LiGaC (P63/mmc)

This crystal was modelled from LiBC (P63/mmc) by replacing B by Ga.

How was it computed?
VASP relaxed the cell in PBE, with PBE PAW potentials (Li_sv, C, Ga_d), a 520 eV cutoff, Gaussian smearing of 0.02 eV. That geometry also served for G0W0@LDA (ABINIT). A copy was also relaxed with the machine-learned potential MACE-MPA-0.

Computing times, on virtual CPUs of a shared server
Method | k-points | One run
PBE (VASP) | 10×10×4 | not given
MS2 (GPAW) | 10×10×4 | 55 s on 2 CPUs
HSE06 (PySCF) | 6×6×2 | not given
G0W0@LDA (ABINIT) | 5×5×2 | not given
MACE-MPA-0 | n/a | under 1 s on 1 CPU
One run is the wall time to compute the 6-atom cell from scratch, at fixed geometry with those k-points, plus any analysis of its bands, orbitals and charges, which differs between methods.

A machine-learned potential finds that this structure, once disturbed, distorts and gains at least 45 meV per atom. The G0W0@LDA k-mesh misses a band edge, which was reached by a step of 0.31 eV along the PBE bands. The formation energy's elemental references include diamond-cubic C.

Where are the atoms?
The crystal is hexagonal (P63/mmc). Its primitive cell in extended XYZ format, in Å:
6
Lattice="3.4074 0 0 -1.7037 2.9509 0 0 0 7.5109" pbc="T T T"
Li 0 0 0
Li 0 0 3.755
Ga 0 1.967 1.878
Ga 1.704 0.984 5.633
C 0 1.967 5.633
C 1.704 0.984 1.878

What does the calculation predict?
Property | PBE | G0W0@LDA | MACE-MPA-0
Band gap (eV) | 1.09 | 1.86 | n/a
Formation energy (eV/atom) | 0.221 | n/a | 0.235
Volume per atom (Å³) | 12.59 | n/a | 12.88
Bulk modulus (GPa) | 74 | n/a | 76
Harmonic-mean electron mass (m_e) | 0.274 | n/a | n/a

In PBE the gap is indirect; the valence edge is mainly C p; the conduction edge is mainly Ga p.

What is known of its stability?
At 0 K, PBE finds it unstable, with imaginary vibration at the zone centre (down to 44i cm⁻¹). In PBE it is unstable against its elements.